Crystal record: TaNb3B3C (Cm)

TaNb3B3C was derived from NbB (Cmcm) by replacing 25% of the Nb by Ti in an ordered pattern, then replacing Ti by Ta, then replacing 25% of the B by C in an ordered pattern.

The geometry is from r2SCAN (our DFT code, 500 eV cutoff) under symmetry constraints. Values from the hybrid HSE06 (our DFT code), PBEsol (our DFT code) and the machine-learned potential PET-OMat-S follow a separate relaxation.

Computing times, on virtual CPUs of a shared AMD EPYC server
Method | k-points | One run
r2SCAN (our DFT code) | 8×8×8 | 92 s on 1 CPU
PBEsol (our DFT code) | 8×8×8 | 72 s on 1 CPU
SCAN (VASP) | 8×8×8 | not given
HSE06 (our DFT code) | 7×7×7 | 72 s on 4 CPUs
PET-OMat-S | n/a | under 1 s on 1 CPU
One run is the wall time to compute the 8-atom cell from scratch, at fixed geometry with those k-points, plus any analysis of its bands, orbitals and charges, which differs between methods.

The formation energy's elemental references include diamond-cubic C. HSE06 tends to make a metal's bands too wide and its moments too large, so a GGA is often nearer to measurement. The density of states is a broadened average over interpolated bands, and can be 20% or more from the value at the Fermi level itself.

The crystal is monoclinic, Cm (No. 8), with a = 6.567 Å, b = 6.254 Å, c = 4.638 Å, β = 110.7°. Its sites are C 2a (0.655, 0, 0.115); B 2a (0.153, 0, 0.116), 4b (0.096, 0.251, 0.883); Ta 2a (0.802, 0, 0.712); Nb 2a (0.303, 0, 0.712), 4b (0.447, 0.250, 0.289).

Property | r2SCAN | HSE06 | PBEsol | PET-OMat-S
Formation energy (eV/atom) | −0.629 | −0.691 | −0.640 | −0.540
Volume per atom (Å³) | 11.13 | 10.99 | 10.95 | 11.30
Bulk modulus (GPa) | n/a | n/a | 292 | 276
Density of states within 0.4 eV of E_F (states/eV per atom) | 0.31 | 0.25 | 0.32 | n/a
Shear modulus (GPa) | n/a | n/a | 184 | 160
Debye temperature from elasticity (K) | n/a | n/a | 652 | 613

It has no band gap in r2SCAN, and the states at the Fermi level are mainly Nb d. It has none in HSE06 either.

At 0 K, r2SCAN finds no imaginary vibration at the zone centre.